Computed properties of FeRu (Pm-3m)

This crystal was modelled from HfCo (Pm-3m) by replacing Co by Ru, then replacing Hf by Fe.

Structure relaxed by PBEsol in the program GPAW. Relaxed separately: the machine-learned potential MACE-MPA-0, r2SCAN+rVV10 (VASP) and PW91 (VASP).

Computing times, on virtual CPUs of a shared server
Method | k-points | One run
PBEsol (GPAW) | 12×12×12 | 46 s on 2 CPUs
PW91 (VASP) | 12×12×12 | not given
r2SCAN+rVV10 (VASP) | 12×12×12 | not given
MACE-MPA-0 | n/a | under 1 s on 1 CPU
One run is the wall time to compute the 2-atom cell from scratch, at fixed geometry with those k-points, plus any analysis of its bands, orbitals and charges, which differs between methods.

The density of states is a broadened average over interpolated bands, and can be 20% or more from the value at the Fermi level itself. The Fermi velocity is from interpolated bands, which at times puts it 10 to 20% too low. Bulk FeRu was computed with parallel spins. At its relaxed geometry under PBEsol, one antiparallel start ends within 15 meV per magnetic atom, so the true order is left open.

The crystal is cubic (Pm-3m). Its primitive cell in POSCAR format:
FeRu
1.0
2.9215 0 0
0 2.9215 0
0 0 2.9215
Ru Fe
1 1
Direct
0.5 0.5 0.5
0 0 0

Property | PBEsol | MACE-MPA-0 | r2SCAN+rVV10 | PW91
Formation energy (eV/atom) | 0.209 | 0.152 | n/a | 0.192
Spin moment per atom (μB) | 1.42 | n/a | 1.96 | 1.43
Volume per atom (Å³) | 12.47 | 13.02 | n/a | 12.89
Bulk modulus (GPa) | 250 | 211 | n/a | 224
Density of states at E_F (states/eV per atom) | 1.30 | n/a | 1.10 | 1.39
Shear modulus (GPa) | 104 | 94 | n/a | 92
Debye temperature from elasticity (K) | 454 | 433 | n/a | 429
Highest phonon at Γ (cm⁻¹) | 197 | 175 | n/a | n/a
Mean Fermi velocity (10⁵ m/s) | 3.9 | n/a | 3.1 | 3.8

It has no band gap in PBEsol, and the states at the Fermi level are mainly Fe d and Ru d.

A sample of this composition has been made, with a cell that fits P63/mmc (quoted by Raub and Plate, 1960).

At 0 K, PBEsol finds no imaginary vibration at the zone centre. In PBEsol it is unstable against its elements.